Relaxed structures: Ga2Al5N7

In Ga2Al5N7, one N atom in 21 (next to 4 Al and 2 Ga) was replaced by C or O. All runs used one cell of 42 atoms, in which the atoms and the lattice relaxed.

Ga2Al5N7 (C2/m), relaxed in r2SCAN:
{"group": "C2/m", "cell": {"a": 9.152, "b": 4.09, "c": 6.476, "beta": 98.1}, "sites": [["Al", "2c", 0, 0, 0.5], ["Al", "4i", 0.0733, 0.5, 0.2175], ["Al", "4i", 0.2126, 0.5, 0.6411], ["Ga", "4i", 0.142, 0, 0.9281], ["N", "2d", 0, 0.5, 0.5], ["N", "4i", 0.0756, 0, 0.2228], ["N", "4i", 0.138, 0.5, 0.9255], ["N", "4i", 0.2151, 0, 0.6392]]}

Ga2Al5N7 (C2/m), relaxed in r2SCAN+D3(BJ)-ATM:
{"group": "C2/m", "cell": {"a": 9.13, "b": 4.08, "c": 6.46, "beta": 98.1}, "sites": [["Al", "2c", 0, 0, 0.5], ["Al", "4i", 0.0734, 0.5, 0.2175], ["Al", "4i", 0.2126, 0.5, 0.6411], ["Ga", "4i", 0.142, 0, 0.9281], ["N", "2d", 0, 0.5, 0.5], ["N", "4i", 0.0756, 0, 0.2228], ["N", "4i", 0.138, 0.5, 0.9256], ["N", "4i", 0.2151, 0, 0.6392]]}

C substituting for N (next to 4 Al and 2 Ga) in Ga2Al5N7 (C2/m), 1 in 21, spin-polarized, relaxed in r2SCAN:
42
Lattice="-4.5855 6.1481 0.0168 -4.6095 -6.166 -0.0093 -0.9168 4.1165 6.4229" pbc="T T T"
Ga -5.972 2.049 0.444
N -5.962 -4.117 0.472
Ga -5.974 -2.059 0.465
N -5.94 -0.026 0.498
Ga -1.362 0.004 0.47
N -5.941 4.131 0.514
Al -4.133 -4.11 1.383
N -4.115 -2.053 1.415
N -8.705 -0.012 1.443
Al -4.135 0.002 1.391
N -4.095 2.043 1.446
Al -4.11 4.096 1.415
Al -6.877 -0.007 2.303
N -2.311 0.003 2.336
N -6.9 2.047 2.3
Al -2.276 2.046 2.32
Al -6.876 4.101 2.308
N -2.302 4.097 2.336
N -5.06 -4.101 3.188
Al -5.069 -2.065 3.202
N -5.059 -0.005 3.207
Al -5.064 2.049 3.204
N -5.035 4.079 3.206
Al -5.021 6.147 3.231
N -7.775 -0.005 4.093
Al -3.281 -0.021 4.116
N -3.208 2.049 4.116
Al -7.828 2.051 4.111
N -7.823 4.078 4.096
Al -3.221 4.107 4.128
Al -6.001 -0.001 5.02
N -6.01 2.053 4.985
Al -6.002 4.091 5.011
N -1.408 4.108 4.999
C -5.986 6.155 5.038
Al -5.963 8.219 5.063
N -4.231 0.003 5.942
Ga -4.151 2.052 5.956
Ga -8.734 4.104 5.974
N -4.177 4.112 5.951
Ga -4.118 6.181 5.963
N -4.148 8.238 5.973

C substituting for N (next to 4 Al and 2 Ga) in Ga2Al5N7 (C2/m), 1 in 21, spin-polarized, relaxed in PBEsol:
42
Lattice="-4.5864 6.1588 0.001 -4.6068 -6.1739 0.0021 -0.9147 4.1089 6.4245" pbc="T T T"
Ga -5.956 2.04 0.444
N -5.963 -4.119 0.475
Ga -5.974 -2.069 0.464
N -5.936 -0.036 0.503
Ga -1.368 0.006 0.46
N -5.928 4.125 0.496
Al -4.128 -4.115 1.39
N -4.109 -2.061 1.428
N -8.707 -0.01 1.435
Al -4.121 -0.008 1.397
Al -4.108 4.105 1.4
N -4.094 2.046 1.458
Al -6.873 -0.014 2.303
N -2.307 -0.002 2.325
N -6.893 2.045 2.3
Al -2.279 2.053 2.305
Al -6.869 4.099 2.303
N -2.303 4.1 2.327
N -5.059 -4.107 3.195
Al -5.063 -2.067 3.211
N -5.049 -0.013 3.21
Al -5.058 2.042 3.212
N -5.045 4.094 3.21
Al -5.036 6.165 3.214
N -7.78 -0.009 4.093
Al -3.25 -0.016 4.13
Al -7.829 2.044 4.116
N -3.213 2.055 4.11
N -7.815 4.079 4.092
Al -3.227 4.109 4.121
Al -6.001 -0.01 5.026
N -6.007 2.047 4.987
Al -5.997 4.089 5.031
N -1.409 4.105 4.992
C -5.987 6.155 5.036
Al -5.97 8.221 5.034
Ga -4.155 6.167 5.949
N -4.223 -0.009 5.953
Ga -4.142 2.042 5.965
Ga -8.733 4.101 5.967
N -4.164 4.091 5.954
N -4.149 8.241 5.958

O substituting for N (next to 4 Al and 2 Ga) in Ga2Al5N7 (C2/m), 1 in 21, relaxed in r2SCAN:
42
Lattice="-4.601 6.1327 -0.0018 -4.601 -6.1327 -0.0028 -0.917 4.0891 6.4675" pbc="T T T"
N -5.915 -4.089 0.488
Ga -5.954 -2.038 0.476
N -5.921 0.015 0.461
Ga -1.356 -0.006 0.471
N -5.919 4.074 0.461
Ga -6.01 2.045 0.56
Al -4.128 -4.085 1.412
Al -4.119 0.003 1.394
Al -4.117 4.082 1.399
N -4.102 -2.045 1.464
N -8.701 -0.001 1.451
N -4.108 2.046 1.457
Al -6.89 -0.011 2.328
N -2.316 -0.001 2.339
Al -2.279 2.044 2.34
Al -6.891 4.101 2.335
N -2.317 4.091 2.338
N -6.928 2.044 2.353
Al -5.062 -2.04 3.228
N -5.067 0.004 3.223
Al -5.057 2.045 3.243
N -5.068 4.094 3.238
Al -5.044 6.13 3.197
N -5.065 8.171 3.242
N -7.824 -0.001 4.129
Al -3.271 -0.001 4.126
Al -7.847 2.034 4.15
N -3.192 2.035 4.129
N -7.792 4.099 4.132
Al -3.245 4.1 4.146
O -6.04 6.133 4.891
Al -5.988 0 5.049
N -6.015 2.033 5.005
N -1.414 4.098 5.003
Al -5.999 4.032 5.056
Al -5.997 8.233 5.055
N -4.173 0.001 5.968
Ga -4.138 2.039 6.005
Ga -8.739 4.094 5.998
N -4.216 4.112 5.962
N -4.216 8.154 5.963
Ga -4.057 6.134 6.056

O substituting for N (next to 4 Al and 2 Ga) in Ga2Al5N7 (C2/m), 1 in 21, relaxed in r2SCAN+D3(BJ)-ATM:
42
Lattice="-4.5877 6.1179 0.0003 -4.5879 -6.118 -0.0006 -0.9174 4.0791 6.4534" pbc="T T T"
N -5.899 -4.079 0.491
Ga -5.938 -2.034 0.476
N -5.906 0.014 0.461
Ga -1.353 -0.005 0.469
N -5.903 4.066 0.462
Ga -5.994 2.04 0.56
Al -4.116 -4.075 1.41
Al -4.109 0.003 1.395
Al -4.106 4.072 1.397
N -4.093 -2.04 1.462
N -8.677 -0.001 1.453
N -4.098 2.041 1.455
Al -6.871 -0.011 2.326
N -2.309 -0.003 2.336
Al -2.274 2.039 2.334
Al -6.872 4.089 2.332
N -2.311 4.082 2.333
N -6.908 2.038 2.351
Al -5.049 -2.036 3.224
N -5.054 0.002 3.22
Al -5.045 2.039 3.237
N -5.054 4.085 3.233
Al -5.03 6.116 3.193
N -5.052 8.15 3.237
N -7.804 -0.001 4.123
Al -3.262 -0.001 4.119
Al -7.826 2.03 4.144
N -3.186 2.029 4.121
N -7.773 4.091 4.126
Al -3.237 4.09 4.138
O -6.02 6.119 4.886
Al -5.974 0 5.042
N -5.997 2.029 4.997
Al -5.984 4.023 5.047
N -1.409 4.089 4.993
Al -5.983 8.213 5.048
N -4.164 0.001 5.955
Ga -4.13 2.034 5.994
Ga -8.718 4.084 5.989
N -4.206 4.103 5.952
Ga -4.05 6.119 6.044
N -4.205 8.133 5.951
